Relaxed structures: LiNbPtZn

In LiNbPtZn, every Nb atom was replaced by V or Ta. Each began in the structure of LiNbPtZn, and the atoms and the lattice relaxed within its symmetry.

LiNbPtZn (F-43m), relaxed in HSE06 (our DFT code):
{"group": "F-43m", "cell": {"a": 6.141}, "sites": [["Li", "4a", 0, 0, 0], ["Nb", "4c", 0.25, 0.25, 0.25], ["Pt", "4b", 0, 0, 0.5], ["Zn", "4d", 0.25, 0.25, 0.75]]}

LiNbPtZn (F-43m), relaxed in PBEsol (our DFT code):
{"group": "F-43m", "cell": {"a": 6.115}, "sites": [["Li", "4a", 0, 0, 0], ["Nb", "4c", 0.25, 0.25, 0.25], ["Pt", "4b", 0, 0, 0.5], ["Zn", "4d", 0.25, 0.25, 0.75]]}

LiNbPtZn (F-43m), relaxed in N12 (VASP):
{"group": "F-43m", "cell": {"a": 6.12}, "sites": [["Li", "4a", 0, 0, 0], ["Nb", "4c", 0.25, 0.25, 0.25], ["Pt", "4b", 0, 0, 0.5], ["Zn", "4d", 0.25, 0.25, 0.75]]}

LiNbPtZn (F-43m), relaxed in LDA (GPAW):
{"group": "F-43m", "cell": {"a": 6.057}, "sites": [["Li", "4a", 0, 0, 0], ["Nb", "4c", 0.25, 0.25, 0.25], ["Pt", "4b", 0, 0, 0.5], ["Zn", "4d", 0.25, 0.25, 0.75]]}

LiNbPtZn (F-43m), relaxed in LAK (VASP):
{"group": "F-43m", "cell": {"a": 6.229}, "sites": [["Li", "4a", 0, 0, 0], ["Nb", "4c", 0.25, 0.25, 0.25], ["Pt", "4b", 0, 0, 0.5], ["Zn", "4d", 0.25, 0.25, 0.75]]}

LiNbPtZn (F-43m), relaxed in HSE12s (VASP):
{"group": "F-43m", "cell": {"a": 6.129}, "sites": [["Li", "4a", 0, 0, 0], ["Nb", "4c", 0.25, 0.25, 0.25], ["Pt", "4b", 0, 0, 0.5], ["Zn", "4d", 0.25, 0.25, 0.75]]}

LiVPtZn (F-43m), relaxed in HSE06 (our DFT code):
{"group": "F-43m", "cell": {"a": 5.967}, "sites": [["Li", "4a", 0, 0, 0], ["Pt", "4b", 0, 0, 0.5], ["V", "4c", 0.25, 0.25, 0.25], ["Zn", "4d", 0.25, 0.25, 0.75]]}

LiVPtZn (F-43m), relaxed in PBEsol (our DFT code):
{"group": "F-43m", "cell": {"a": 5.943}, "sites": [["Li", "4a", 0, 0, 0], ["Pt", "4b", 0, 0, 0.5], ["V", "4c", 0.25, 0.25, 0.25], ["Zn", "4d", 0.25, 0.25, 0.75]]}

LiVPtZn (F-43m), relaxed in N12 (VASP):
{"group": "F-43m", "cell": {"a": 5.95}, "sites": [["Li", "4a", 0, 0, 0], ["Pt", "4b", 0, 0, 0.5], ["V", "4c", 0.25, 0.25, 0.25], ["Zn", "4d", 0.25, 0.25, 0.75]]}

LiVPtZn (F-43m), relaxed in LDA (GPAW):
{"group": "F-43m", "cell": {"a": 5.885}, "sites": [["Li", "4a", 0, 0, 0], ["Pt", "4b", 0, 0, 0.5], ["V", "4c", 0.25, 0.25, 0.25], ["Zn", "4d", 0.25, 0.25, 0.75]]}

LiVPtZn (F-43m), relaxed in LAK (VASP):
{"group": "F-43m", "cell": {"a": 6.031}, "sites": [["Li", "4a", 0, 0, 0], ["Pt", "4b", 0, 0, 0.5], ["V", "4c", 0.25, 0.25, 0.25], ["Zn", "4d", 0.25, 0.25, 0.75]]}

LiVPtZn (F-43m), relaxed in HSE12s (VASP):
{"group": "F-43m", "cell": {"a": 5.965}, "sites": [["Li", "4a", 0, 0, 0], ["Pt", "4b", 0, 0, 0.5], ["V", "4c", 0.25, 0.25, 0.25], ["Zn", "4d", 0.25, 0.25, 0.75]]}

LiTaPtZn (F-43m), relaxed in HSE06 (our DFT code):
{"group": "F-43m", "cell": {"a": 6.136}, "sites": [["Li", "4a", 0, 0, 0], ["Pt", "4b", 0, 0, 0.5], ["Ta", "4c", 0.25, 0.25, 0.25], ["Zn", "4d", 0.25, 0.25, 0.75]]}

LiTaPtZn (F-43m), relaxed in PBEsol (our DFT code):
{"group": "F-43m", "cell": {"a": 6.107}, "sites": [["Li", "4a", 0, 0, 0], ["Pt", "4b", 0, 0, 0.5], ["Ta", "4c", 0.25, 0.25, 0.25], ["Zn", "4d", 0.25, 0.25, 0.75]]}

LiTaPtZn (F-43m), relaxed in N12 (VASP):
{"group": "F-43m", "cell": {"a": 6.106}, "sites": [["Li", "4a", 0, 0, 0], ["Pt", "4b", 0, 0, 0.5], ["Ta", "4c", 0.25, 0.25, 0.25], ["Zn", "4d", 0.25, 0.25, 0.75]]}

LiTaPtZn (F-43m), relaxed in LDA (GPAW):
{"group": "F-43m", "cell": {"a": 6.052}, "sites": [["Li", "4a", 0, 0, 0], ["Pt", "4b", 0, 0, 0.5], ["Ta", "4c", 0.25, 0.25, 0.25], ["Zn", "4d", 0.25, 0.25, 0.75]]}

LiTaPtZn (F-43m), relaxed in LAK (VASP):
{"group": "F-43m", "cell": {"a": 6.192}, "sites": [["Li", "4a", 0, 0, 0], ["Pt", "4b", 0, 0, 0.5], ["Ta", "4c", 0.25, 0.25, 0.25], ["Zn", "4d", 0.25, 0.25, 0.75]]}

LiTaPtZn (F-43m), relaxed in HSE12s (VASP):
{"group": "F-43m", "cell": {"a": 6.12}, "sites": [["Li", "4a", 0, 0, 0], ["Pt", "4b", 0, 0, 0.5], ["Ta", "4c", 0.25, 0.25, 0.25], ["Zn", "4d", 0.25, 0.25, 0.75]]}

LiVPtZn (F-43m), held on the lattice of LiNbPtZn, relaxed in HSE06 (our DFT code):
{"group": "F-43m", "cell": {"a": 6.141}, "sites": [["Li", "4a", 0, 0, 0], ["Pt", "4b", 0, 0, 0.5], ["V", "4c", 0.25, 0.25, 0.25], ["Zn", "4d", 0.25, 0.25, 0.75]]}

LiVPtZn (F-43m), held on the lattice of LiNbPtZn, relaxed in PBEsol (our DFT code):
{"group": "F-43m", "cell": {"a": 6.115}, "sites": [["Li", "4a", 0, 0, 0], ["Pt", "4b", 0, 0, 0.5], ["V", "4c", 0.25, 0.25, 0.25], ["Zn", "4d", 0.25, 0.25, 0.75]]}

LiVPtZn (F-43m), held on the lattice of LiNbPtZn, relaxed in N12 (VASP):
{"group": "F-43m", "cell": {"a": 6.12}, "sites": [["Li", "4a", 0, 0, 0], ["Pt", "4b", 0, 0, 0.5], ["V", "4c", 0.25, 0.25, 0.25], ["Zn", "4d", 0.25, 0.25, 0.75]]}

LiVPtZn (F-43m), held on the lattice of LiNbPtZn, relaxed in LDA (GPAW):
{"group": "F-43m", "cell": {"a": 6.057}, "sites": [["Li", "4a", 0, 0, 0], ["Pt", "4b", 0, 0, 0.5], ["V", "4c", 0.25, 0.25, 0.25], ["Zn", "4d", 0.25, 0.25, 0.75]]}

LiVPtZn (F-43m), held on the lattice of LiNbPtZn, relaxed in LAK (VASP):
{"group": "F-43m", "cell": {"a": 6.229}, "sites": [["Li", "4a", 0, 0, 0], ["Pt", "4b", 0, 0, 0.5], ["V", "4c", 0.25, 0.25, 0.25], ["Zn", "4d", 0.25, 0.25, 0.75]]}

LiVPtZn (F-43m), held on the lattice of LiNbPtZn, relaxed in HSE12s (VASP):
{"group": "F-43m", "cell": {"a": 6.129}, "sites": [["Li", "4a", 0, 0, 0], ["Pt", "4b", 0, 0, 0.5], ["V", "4c", 0.25, 0.25, 0.25], ["Zn", "4d", 0.25, 0.25, 0.75]]}
